Relaxed structures: Mg6TiO8

In Mg6TiO8, every O atom was replaced by S or Se. Each began in the structure of Mg6TiO8, and the atoms and the lattice relaxed within its symmetry.

Mg6TiO8 (Fm-3m), relaxed in PBEsol+U (our DFT code):
{"group": "Fm-3m", "cell": {"a": 8.45}, "sites": [["Mg", "24d", 0, 0.25, 0.25], ["O", "8c", 0.25, 0.25, 0.25], ["O", "24e", 0, 0, 0.2318], ["Ti", "4a", 0, 0, 0]]}

Mg6TiS8 (Fm-3m), relaxed in PBEsol (GPAW):
{"group": "Fm-3m", "cell": {"a": 10.303}, "sites": [["Mg", "24d", 0, 0.25, 0.25], ["S", "8c", 0.25, 0.25, 0.25], ["S", "24e", 0, 0, 0.2378], ["Ti", "4a", 0, 0, 0]]}

Mg6TiS8 (Fm-3m), relaxed in r2SCAN (VASP):
{"group": "Fm-3m", "cell": {"a": 10.337}, "sites": [["Mg", "24d", 0, 0.25, 0.25], ["S", "8c", 0.25, 0.25, 0.25], ["S", "24e", 0, 0, 0.238], ["Ti", "4a", 0, 0, 0]]}

Mg6TiS8 (Fm-3m), relaxed in r2SCAN+rVV10 (our DFT code):
{"group": "Fm-3m", "cell": {"a": 10.321}, "sites": [["Mg", "24d", 0, 0.25, 0.25], ["S", "8c", 0.25, 0.25, 0.25], ["S", "24e", 0, 0, 0.2382], ["Ti", "4a", 0, 0, 0]]}

Mg6TiSe8 (Fm-3m), relaxed in PBEsol (GPAW):
{"group": "Fm-3m", "cell": {"a": 10.828}, "sites": [["Mg", "24d", 0, 0.25, 0.25], ["Se", "8c", 0.25, 0.25, 0.25], ["Se", "24e", 0, 0, 0.2392], ["Ti", "4a", 0, 0, 0]]}

Mg6TiSe8 (Fm-3m), relaxed in r2SCAN (VASP):
{"group": "Fm-3m", "cell": {"a": 10.871}, "sites": [["Mg", "24d", 0, 0.25, 0.25], ["Se", "8c", 0.25, 0.25, 0.25], ["Se", "24e", 0, 0, 0.2392], ["Ti", "4a", 0, 0, 0]]}

Mg6TiSe8 (Fm-3m), relaxed in PBEsol+U (our DFT code):
{"group": "Fm-3m", "cell": {"a": 10.848}, "sites": [["Mg", "24d", 0, 0.25, 0.25], ["Se", "8c", 0.25, 0.25, 0.25], ["Se", "24e", 0, 0, 0.2403], ["Ti", "4a", 0, 0, 0]]}

Mg6TiSe8 (Fm-3m), relaxed in r2SCAN+rVV10 (our DFT code):
{"group": "Fm-3m", "cell": {"a": 10.84}, "sites": [["Mg", "24d", 0, 0.25, 0.25], ["Se", "8c", 0.25, 0.25, 0.25], ["Se", "24e", 0, 0, 0.2397], ["Ti", "4a", 0, 0, 0]]}

Mg6TiSe8 (Fm-3m), relaxed in TM (VASP):
{"group": "Fm-3m", "cell": {"a": 10.803}, "sites": [["Mg", "24d", 0, 0.25, 0.25], ["Se", "8c", 0.25, 0.25, 0.25], ["Se", "24e", 0, 0, 0.2408], ["Ti", "4a", 0, 0, 0]]}
